Monoclinic CrZrCN from first principles

CrZrCN was built from CrTiCN (R3m; itself made from TiN by substitution) by replacing Ti by Zr.

How was it computed?
Structure relaxed by PBEsol in the program VASP. Relaxed separately: the machine-learned potential MACE-MPA-0.

Computing times, on virtual CPUs of a shared server
Method | k-points | One run
PBEsol (VASP) | 12×8×8 | 3.4 min on 8 CPUs
MACE-MPA-0 | n/a | under 1 s on 1 CPU
One run is the wall time to compute the 8-atom cell from scratch, at fixed geometry with those k-points, plus any analysis of its bands, orbitals and charges, which differs between methods.

The relaxed crystal lies within 0.1 Å of the higher symmetry R3m. In a test of crystals so near a higher symmetry, about one in twenty had stopped over 1 meV per atom short of its minimum. The formation energy's elemental references include diamond-cubic C. The density of states is a broadened average over interpolated bands, and can be 20% or more from the value at the Fermi level itself. Bulk CrZrCN was computed with one antiparallel order, which can lower its symmetry. At its relaxed geometry under PBEsol, the parallel order ends about 70 meV per magnetic atom higher, and no other order was tried.

Where are the atoms?
data_CrZrCN
_symmetry_space_group_name_H-M 'Cm'
_symmetry_Int_Tables_number 8
_cell_length_a 5.372
_cell_length_b 3.156
_cell_length_c 5.218
_cell_angle_alpha 90
_cell_angle_beta 110.49
_cell_angle_gamma 90
loop_
_atom_site_label
_atom_site_fract_x
_atom_site_fract_y
_atom_site_fract_z
C1 0.7599 0 0.2777
N1 0.2442 0 0.7314
Zr1 0.9995 0 0.9998
Cr1 0.4964 0 0.491

What does the calculation predict?
Property | Method and value
Formation energy (eV/atom) | PBEsol gives −0.794, MACE-MPA-0 gives −0.678
Volume per atom (Å³) | PBEsol gives 10.36, MACE-MPA-0 gives 10.31
Bulk modulus (GPa) | MACE-MPA-0 gives 206
Density of states within 0.4 eV of E_F (states/eV per atom) | PBEsol gives 0.28

It has no band gap in PBEsol, and the states at the Fermi level are mainly Cr d.

What is known of its stability?
At 0 K, MACE-MPA-0 finds no imaginary vibration in a supercell of 64 atoms.